Relaxed structures: Ba2PbSnO6

A uniaxial stress strained Ba2PbSnO6 along [100]. Positive strain is tensile. Indices refer to the conventional cell of the ordered crystal (P4/mmm). On the cubic axes of the simpler crystal in which Sn and Pb aren't told apart, [100] is of the type <110>. The atoms and the rest of the lattice relaxed, so that the only stress is the imposed one.

Ba2PbSnO6 (P4/mmm), -1.5% uniaxial strain along [100], relaxed in PBEsol (VASP):
{"group": "Pmmm", "cell": {"a": 4.226, "b": 5.869, "c": 5.987}, "sites": [["Ba", "1d", 0.5, 0, 0.5], ["Ba", "1f", 0.5, 0.5, 0], ["O", "1b", 0.5, 0, 0], ["O", "1h", 0.5, 0.5, 0.5], ["O", "4u", 0, 0.2557, 0.2563], ["Pb", "1a", 0, 0, 0], ["Sn", "1g", 0, 0.5, 0.5]]}

Ba2PbSnO6 (P4/mmm), -0.75% uniaxial strain along [100], relaxed in PBEsol (VASP):
{"group": "Pmmm", "cell": {"a": 4.219, "b": 5.914, "c": 5.972}, "sites": [["Ba", "1d", 0.5, 0, 0.5], ["Ba", "1f", 0.5, 0.5, 0], ["O", "1b", 0.5, 0, 0], ["O", "1h", 0.5, 0.5, 0.5], ["O", "4u", 0, 0.2559, 0.2562], ["Pb", "1a", 0, 0, 0], ["Sn", "1g", 0, 0.5, 0.5]]}

Ba2PbSnO6 (P4/mmm), +0.75% uniaxial strain along [100], relaxed in PBEsol (VASP):
{"group": "Pmmm", "cell": {"a": 4.207, "b": 5.946, "c": 6.003}, "sites": [["Ba", "1d", 0.5, 0, 0.5], ["Ba", "1f", 0.5, 0.5, 0], ["O", "1b", 0.5, 0, 0], ["O", "1h", 0.5, 0.5, 0.5], ["O", "4u", 0, 0.256, 0.2563], ["Pb", "1a", 0, 0, 0], ["Sn", "1g", 0, 0.5, 0.5]]}

Ba2PbSnO6 (P4/mmm), +1.5% uniaxial strain along [100], relaxed in PBEsol (VASP):
{"group": "Pmmm", "cell": {"a": 4.202, "b": 5.933, "c": 6.048}, "sites": [["Ba", "1d", 0.5, 0, 0.5], ["Ba", "1f", 0.5, 0.5, 0], ["O", "1b", 0.5, 0, 0], ["O", "1h", 0.5, 0.5, 0.5], ["O", "4u", 0, 0.2559, 0.2565], ["Pb", "1a", 0, 0, 0], ["Sn", "1g", 0, 0.5, 0.5]]}

Ba2PbSnO6 (P4/mmm), +1.5% uniaxial strain along [100], other dimensions held, relaxed in PBEsol (VASP):
{"group": "Pmmm", "cell": {"a": 4.213, "b": 5.959, "c": 6.048}, "sites": [["Ba", "1d", 0.5, 0, 0.5], ["Ba", "1f", 0.5, 0.5, 0], ["O", "1b", 0.5, 0, 0], ["O", "1h", 0.5, 0.5, 0.5], ["O", "4u", 0, 0.2561, 0.2565], ["Pb", "1a", 0, 0, 0], ["Sn", "1g", 0, 0.5, 0.5]]}
